Relaxed structures: TaNbP2

One point defect at a time was put into TaNbP2: Ta vacancy (site 3 of 3); Kr interstitial. The perfect cell has 36 atoms. Its lattice was held, and the atoms relaxed.

TaNbP2 (Cm), relaxed in r2SCAN (VASP):
{"group": "Cm", "cell": {"a": 11.898, "b": 3.326, "c": 10.008, "beta": 106.24}, "sites": [["Nb", "2a", 0.2501, 0, 0.5833], ["Nb", "2a", 0.4995, 0, 0.1664], ["Nb", "2a", 0.4995, 0, 0.5001], ["P", "2a", 0.0827, 0, 0.3608], ["P", "2a", 0.0829, 0, 0.6945], ["P", "2a", 0.0833, 0, 0.0274], ["P", "2a", 0.3324, 0.5, 0.1107], ["P", "2a", 0.3324, 0.5, 0.4438], ["P", "2a", 0.3335, 0.5, 0.7778], ["Ta", "2a", 0.0002, 0.5, 0.8341], ["Ta", "2a", 0.2494, 0, 0.2499], ["Ta", "2a", 0.2499, 0, 0.9165]]}

A neutral Ta vacancy (site 3 of 3) in TaNbP2 (Cm), 36-atom cell, relaxed in r2SCAN (VASP):
35
Lattice="-5.9489 -4.9886 -0.0007 -5.9489 4.9886 -0.0007 2.7994 0 -9.6083" pbc="T T T"
Ta -6.367 -1.634 -8.809
Ta -6.367 1.634 -8.809
Ta -3.613 -3.347 -8.006
Ta -3.613 3.347 -8.006
Ta -3.59 0 -7.943
P -1.749 -1.676 -7.501
P -7.754 0 -7.472
P -1.749 1.676 -7.501
P -4.992 -1.682 -6.694
P 0.891 0 -6.676
P -4.992 1.682 -6.694
Nb -7.297 -1.672 -5.611
Nb -1.362 0 -5.614
Nb -7.297 1.672 -5.611
Nb -4.546 -3.352 -4.813
Nb -4.549 0 -4.805
Nb -4.546 3.352 -4.813
P -2.733 -1.674 -4.262
P -8.654 0 -4.263
P -2.733 1.674 -4.262
P -5.918 -1.671 -3.47
P -0.003 0 -3.474
P -5.918 1.671 -3.47
Ta -8.209 -1.663 -2.394
Ta -2.286 0 -2.391
Ta -8.209 1.663 -2.394
Nb -5.471 -3.336 -1.599
Nb -5.426 0 -1.644
Nb -5.471 3.336 -1.599
P -9.6 0 -1.084
P -3.621 -1.685 -1.035
P -3.621 1.685 -1.035
P -0.964 0 -0.29
P -6.845 -1.645 -0.238
P -6.845 1.645 -0.238

A neutral Ta vacancy (site 3 of 3) in TaNbP2 (Cm), 36-atom cell, relaxed in PBEsol (GPAW):
35
Lattice="-5.8827 -4.9663 0.0111 -5.8827 4.9663 0.0111 2.7873 0 -9.5691" pbc="T T T"
Ta -6.275 -1.623 -8.754
Ta -6.275 1.623 -8.754
Ta -3.553 -3.316 -7.962
Ta -3.553 3.316 -7.962
Ta -3.532 0 -7.904
P -1.687 -1.645 -7.469
P -1.687 1.645 -7.469
P -7.65 0 -7.412
P 0.877 0 -6.676
P -4.917 -1.672 -6.642
P -4.917 1.672 -6.642
Nb -7.205 -1.669 -5.576
Nb -1.337 0 -5.574
Nb -7.205 1.669 -5.576
Nb -4.491 -3.339 -4.789
Nb -4.497 0 -4.774
Nb -4.491 3.339 -4.789
P -2.697 -1.668 -4.243
P -8.545 0 -4.234
P -2.697 1.668 -4.243
P 0.016 0 -3.453
P -5.842 -1.67 -3.443
P -5.842 1.67 -3.443
Ta -8.123 -1.659 -2.367
Ta -2.259 0 -2.388
Ta -8.123 1.659 -2.367
Nb -5.417 -3.319 -1.573
Nb -5.369 0 -1.622
Nb -5.417 3.319 -1.573
P -9.498 0 -1.06
P -3.577 -1.659 -1.003
P -3.577 1.659 -1.003
P -0.978 0 -0.272
P -6.763 -1.63 -0.229
P -6.763 1.63 -0.229

A neutral Kr interstitial in TaNbP2 (Cm), 36-atom cell, relaxed in r2SCAN (VASP):
37
Lattice="-5.9489 -4.9886 -0.0007 -5.9489 4.9886 -0.0007 2.7994 0 -9.6083" pbc="T T T"
Ta -6.439 1.684 -8.873
Ta -6.395 -1.625 -8.795
Ta -0.424 0.064 -8.797
Ta -3.553 3.501 -8.212
Ta -3.615 -3.265 -8.086
Ta -3.639 -0.067 -8.061
P -1.768 -1.637 -7.486
P -7.915 0.068 -7.521
P -1.857 1.706 -7.513
P -5.814 0.091 -6.945
P 0.962 0.154 -6.659
P -4.931 -1.899 -6.627
Kr -4.73 2.336 -6.467
Nb -7.291 -1.613 -5.636
Nb -1.401 0.095 -5.615
Nb -7.378 1.712 -5.608
Nb -4.598 -0.083 -4.778
Nb -4.507 -3.29 -4.714
Nb -4.49 3.621 -4.494
P -2.706 -1.603 -4.224
P -8.568 0.093 -4.191
P -2.775 1.737 -4.225
P -5.919 1.724 -3.476
P -5.952 -1.626 -3.444
P -0.073 0.141 -3.419
Ta -8.246 -1.615 -2.369
Ta -2.329 0.078 -2.392
Ta -8.202 1.744 -2.374
Nb -5.494 -3.243 -1.581
Nb -5.507 0.061 -1.603
Nb -5.517 3.379 -1.591
P -3.668 -1.583 -1.069
P -9.626 0.061 -1.089
P -3.69 1.707 -1.058
P -6.89 -1.607 -0.284
P -0.974 0.112 -0.332
P -6.896 1.68 -0.251

A neutral Kr interstitial in TaNbP2 (Cm), 36-atom cell, relaxed in PBEsol (GPAW):
37
Lattice="-5.8827 -4.9663 0.0111 -5.8827 4.9663 0.0111 2.7873 0 -9.5691" pbc="T T T"
Ta -0.407 0.065 -8.756
Ta -6.337 1.682 -8.811
Ta -6.306 -1.615 -8.743
Ta -3.518 3.469 -8.168
Ta -3.565 -3.249 -8.047
Ta -3.577 -0.052 -8.017
P -7.826 0.067 -7.468
P -1.82 1.703 -7.47
P -1.732 -1.627 -7.441
P -5.733 0.089 -6.895
P -4.861 -1.902 -6.575
P 0.966 0.145 -6.621
Kr -4.672 2.314 -6.416
Nb -7.207 -1.608 -5.592
Nb -1.373 0.096 -5.585
Nb -7.271 1.706 -5.57
Nb -4.446 -3.281 -4.677
Nb -4.534 -0.076 -4.741
Nb -4.435 3.608 -4.469
P -2.659 -1.598 -4.208
P -8.45 0.094 -4.155
P -2.738 1.731 -4.206
P -5.874 -1.624 -3.416
P -0.068 0.145 -3.403
P -5.835 1.719 -3.448
Ta -2.31 0.078 -2.383
Ta -8.151 -1.608 -2.344
Ta -8.109 1.738 -2.347
Nb -5.431 -3.23 -1.563
Nb -5.445 0.059 -1.591
Nb -5.457 3.371 -1.575
P -3.628 -1.578 -1.055
P -9.517 0.06 -1.065
P -3.652 1.705 -1.047
P -6.805 -1.596 -0.273
P -0.962 0.112 -0.334
P -6.806 1.67 -0.246
